Computed properties of BaSrCu2Ga2 (P-3m1)

BaSrCu2Ga2 was derived from BaSrPd2Ga2 (P-3m1) by replacing Pd by Cu.

Our DFT code relaxed the cell in r2SCAN, with our DFT code's soft PAW datasets, plane waves to 500 eV, Gaussian smearing of 0.1 eV. A copy was also relaxed with the hybrid HSE06 (our DFT code).

Computing times, on virtual CPUs of a shared AMD EPYC server
Method | k-points | One run
r2SCAN (our DFT code) | 9×9×4 | 46 s on 1 CPU
r2SCAN+SOC (our DFT code) | 9×9×4 | 74 s on 1 CPU
SCAN+rVV10 (VASP) | 9×9×4 | not given
HSE06 (our DFT code) | 7×7×3 | 50 s on 2 CPUs
One run is the wall time to compute the 6-atom cell from scratch, at fixed geometry with those k-points, plus any analysis of its bands, orbitals and charges, which differs between methods.

The plasma energy is the unscreened one, from the bands' slopes on the Fermi surface, which was sampled on a fine grid of its own, and not on the k-mesh. It is not the plasmon's energy, which is shifted by transitions between bands. Among metals that have been measured, Drude fits to optical data mostly come within 10% of such values for simple and noble metals. They are up to about 40% lower for transition metals and their compounds, and lower still for strongly correlated ones. The mean over directions is a root mean square, and can be far from the value in any one direction: here the values in the basal plane and along c differ by a factor of up to 1.6. The resistivity is only the part that phonons cause in a perfect, ordered crystal, by the Boltzmann equation with harmonic phonons and no thermal expansion. In tests, half of 74 compounds measured 1.1 to 2 times r2SCAN's value, or 1.2 to 2.1 times PBEsol's, in part from their defects. A quarter measured more, carbides often several times as much, and a few about a third less than was computed. The mean over directions is the inverse of the mean conductivity, and is near a polycrystal's value. HSE06 tends to make a metal's bands too wide and its moments too large, so a GGA is often nearer to measurement.

The crystal is trigonal (P-3m1). Its primitive cell in POSCAR format:
BaSrCu2Ga2
1.0
4.3141 0 0
-2.157 3.7361 0
0 0 9.4067
Ga Sr Cu Ba
2 1 2 1
Direct
0.3333 0.6667 0.7389
0.6667 0.3333 0.2611
0 0 0.5
0.3333 0.6667 0.2651
0.6667 0.3333 0.7349
0 0 0

Property | r2SCAN | HSE06
Formation energy (eV/atom) | −0.252 | −0.220
Volume per atom (Å³) | 25.27 | 26.11
Resistivity from phonons at 300 K (mean over directions), in μΩ cm | 39.4 | n/a
Drude plasma energy (mean over directions), in eV | 4.72 | n/a

It has no band gap in r2SCAN. It has none in HSE06 either. Local-orbital LDA in the program SIESTA disagrees on the volume per atom, giving 23.26 Å³.

At 0 K, r2SCAN finds no imaginary vibration in a supercell of 192 atoms.